Magnetic moments of Ti10NiAl4Sb (I422)

The starting structure is that of Ti10FeSb5 (I422), with Fe replaced by Ni, and the Sb on one of its sites replaced by Al.

Method
VASP relaxed the atoms and the lattice in PBE, with PBE PAW potentials (Al, Ti_pv, Ni_pv, Sb), a 520 eV cutoff, Gaussian smearing of 0.1 eV and 6×6×6 k-points along the computed cell's own vectors. The spins are collinear and spin–orbit coupling is left out, so no moment has an orbital part. An atom's moment is the part within a sphere round it, so the atoms' moments needn't add up to the cell's.

Computing times, on virtual CPUs of a shared server
Method | k-points | Work | Runs | Total CPU time
PBE (VASP) | 6×6×6 | 1 cell of 16 atoms, relaxed | 2 | 95 min
A total includes any relaxation, mostly from another method's geometry, and further runs for band edges, spin states, other properties or references, whose cells and meshes can differ.

The PBE formation energy is against the pure elements, each relaxed by the same method, and has no fitted corrections. In a test on known compounds, such values lay typically 0.05 eV per atom from measured enthalpies, and over 0.18 in one case of ten. It doesn't show whether the crystal is stable against other compounds.

Structure
The crystal is tetragonal (I422). Its 16-atom cell in extended XYZ format, in Å:
16
Lattice="-5.1937 5.1937 2.4962 5.1937 -5.1937 2.4962 5.1937 5.1937 -2.4962" pbc="T T T"
Al 6.918 1.724 1.248
Al 3.47 -1.724 1.248
Al -1.724 6.918 1.248
Al 1.724 3.47 1.248
Ti 2.319 0.792 1.309
Ti 2.874 4.402 -1.187
Ti 2.874 5.985 1.187
Ti 2.319 -0.792 3.683
Ti 5.985 2.874 -1.187
Ti -0.792 2.319 1.309
Ti 0.792 2.319 3.683
Ti 4.402 2.874 1.187
Ti 5.194 0 0
Ti 0 5.194 0
Ni 0 0 2.496
Sb 0 0 0

Spin moments in μB, in the same order of atoms:
PBE: 0.00 0.00 0.00 0.00 0.00 0.00 0.00 0.00 0.00 0.00 0.00 0.00 0.00 0.00 0.00 0.00

Results
Net spin moment of the 16-atom cell: PBE gives 0.00 μB
Formation energy: PBE gives −0.278 eV/atom
Volume: PBE gives 16.83 Å³ per atom

In PBE the state given has no atom with a moment of 0.1 μB or more, and no gap or one of under 0.1 eV. Its spins started with sizes of 1.5 μB on Ni. The crystal was relaxed from a start with parallel spins. No antiparallel start was tried, and one might keep its moments. The relaxation kept the symmetry of the atoms and their starting spins. Any distortions of under 0.02 Å were then averaged out.